Relaxed structures: NbWSe4

One point defect at a time was put into NbWSe4: Se vacancy (next to 3 W); W vacancy. The perfect cell has 24 atoms. Its lattice was held, and the atoms relaxed.

A neutral Se vacancy (next to 3 W) in NbWSe4 (P-6m2), 24-atom cell, relaxed in rVV10:
{"group": "P3m1", "cell": {"a": 6.855, "c": 13.052}, "sites": [["Nb", "1a", 0, 0, 0.9991], ["Nb", "3d", 0.5003, 0.0006, 0.9994], ["Se", "1a", 0, 0, 0.3694], ["Se", "1c", "2/3", "1/3", 0.1314], ["Se", "1c", "2/3", "1/3", 0.8669], ["Se", "3d", 0.0063, 0.5032, 0.3746], ["Se", "3d", 0.1666, 0.3333, 0.131], ["Se", "3d", 0.1667, 0.3334, 0.8672], ["Se", "3d", 0.5007, 0.0015, 0.6277], ["W", "1c", "2/3", "1/3", 0.5003], ["W", "3d", 0.1596, 0.3191, 0.5008]]}
